Relaxed structures: Ni5Ga3

In Ni5Ga3, one Ga atom in 12 (next to 4 Ga and 8 Ni) was replaced by Al or Pb. All runs used one cell of 32 atoms, in which the atoms and the lattice relaxed.

Al substituting for Ga (next to 4 Ga and 8 Ni) in Ni5Ga3 (Cmmm), 1 in 12, relaxed in r2SCAN:
{"group": "Fmmm", "cell": {"a": 7.401, "b": 13.366, "c": 14.857}, "sites": [["Al", "4a", 0, 0, 0], ["Ga", "4b", 0, 0, 0.5], ["Ga", "8c", 0, 0.25, 0.25], ["Ga", "16j", 0.25, 0.25, 0.1096], ["Ga", "16n", 0.249, 0, 0.1397], ["Ni", "8h", 0, 0.2484, 0], ["Ni", "8i", 0, 0, 0.2506], ["Ni", "16k", 0.25, 0.1372, 0.25], ["Ni", "16m", 0, 0.1245, 0.1249], ["Ni", "16m", 0, 0.1254, 0.3751], ["Ni", "16o", 0.2492, 0.1125, 0.5]]}

Al substituting for Ga (next to 4 Ga and 8 Ni) in Ni5Ga3 (Cmmm), 1 in 12, relaxed in PBEsol:
{"group": "Fmmm", "cell": {"a": 7.385, "b": 13.344, "c": 14.827}, "sites": [["Al", "4a", 0, 0, 0], ["Ga", "4b", 0, 0, 0.5], ["Ga", "8c", 0, 0.25, 0.25], ["Ga", "16j", 0.25, 0.25, 0.1095], ["Ga", "16n", 0.2492, 0, 0.1398], ["Ni", "8h", 0, 0.2485, 0], ["Ni", "8i", 0, 0, 0.2505], ["Ni", "16k", 0.25, 0.1372, 0.25], ["Ni", "16m", 0, 0.1246, 0.125], ["Ni", "16m", 0, 0.1254, 0.3751], ["Ni", "16o", 0.2491, 0.1125, 0.5]]}

Al substituting for Ga (next to 4 Ga and 8 Ni) in Ni5Ga3 (Cmmm), 1 in 12, relaxed in HSE06:
{"group": "Fmmm", "cell": {"a": 7.417, "b": 13.374, "c": 14.897}, "sites": [["Al", "4b", 0, 0, 0.5], ["Ga", "4a", 0, 0, 0], ["Ga", "8c", 0, 0.25, 0.25], ["Ga", "16j", 0.25, 0.25, 0.1078], ["Ga", "16n", 0.2493, 0, 0.3586], ["Ni", "8h", 0, 0.2485, 0.5], ["Ni", "8i", 0, 0, 0.2495], ["Ni", "16k", 0.25, 0.1386, 0.25], ["Ni", "16m", 0, 0.1242, 0.3752], ["Ni", "16m", 0, 0.1254, 0.1249], ["Ni", "16o", 0.2498, 0.1107, 0]]}

Pb substituting for Ga (next to 4 Ga and 8 Ni) in Ni5Ga3 (Cmmm), 1 in 12, relaxed in r2SCAN:
{"group": "Fmmm", "cell": {"a": 7.453, "b": 13.507, "c": 15.061}, "sites": [["Ga", "4a", 0, 0, 0], ["Ga", "8c", 0, 0.25, 0.25], ["Ga", "16j", 0.25, 0.25, 0.1109], ["Ga", "16n", 0.2425, 0, 0.1451], ["Ni", "8h", 0, 0.2488, 0.5], ["Ni", "8i", 0, 0, 0.2524], ["Ni", "16k", 0.25, 0.1389, 0.25], ["Ni", "16m", 0, 0.1257, 0.1257], ["Ni", "16m", 0, 0.1296, 0.3709], ["Ni", "16o", 0.2379, 0.1192, 0], ["Pb", "4b", 0, 0, 0.5]]}

Pb substituting for Ga (next to 4 Ga and 8 Ni) in Ni5Ga3 (Cmmm), 1 in 12, relaxed in PBEsol:
{"group": "Fmmm", "cell": {"a": 7.435, "b": 13.471, "c": 15.032}, "sites": [["Ga", "4b", 0, 0, 0.5], ["Ga", "8c", 0, 0.25, 0.25], ["Ga", "16j", 0.25, 0.25, 0.1108], ["Ga", "16n", 0.2429, 0, 0.3551], ["Ni", "8h", 0, 0.2486, 0], ["Ni", "8i", 0, 0, 0.2478], ["Ni", "16k", 0.25, 0.1388, 0.25], ["Ni", "16m", 0, 0.1257, 0.3743], ["Ni", "16m", 0, 0.1294, 0.1291], ["Ni", "16o", 0.2378, 0.119, 0.5], ["Pb", "4a", 0, 0, 0]]}

Pb substituting for Ga (next to 4 Ga and 8 Ni) in Ni5Ga3 (Cmmm), 1 in 12, relaxed in HSE06:
{"group": "Fmmm", "cell": {"a": 7.452, "b": 13.556, "c": 15.08}, "sites": [["Ga", "4b", 0, 0, 0.5], ["Ga", "8c", 0, 0.25, 0.25], ["Ga", "16j", 0.25, 0.25, 0.1094], ["Ga", "16n", 0.2427, 0, 0.3535], ["Ni", "8h", 0, 0.2492, 0], ["Ni", "8i", 0, 0, 0.2477], ["Ni", "16k", 0.25, 0.14, 0.25], ["Ni", "16m", 0, 0.1256, 0.3743], ["Ni", "16m", 0, 0.1293, 0.1288], ["Ni", "16o", 0.2389, 0.118, 0.5], ["Pb", "4a", 0, 0, 0]]}
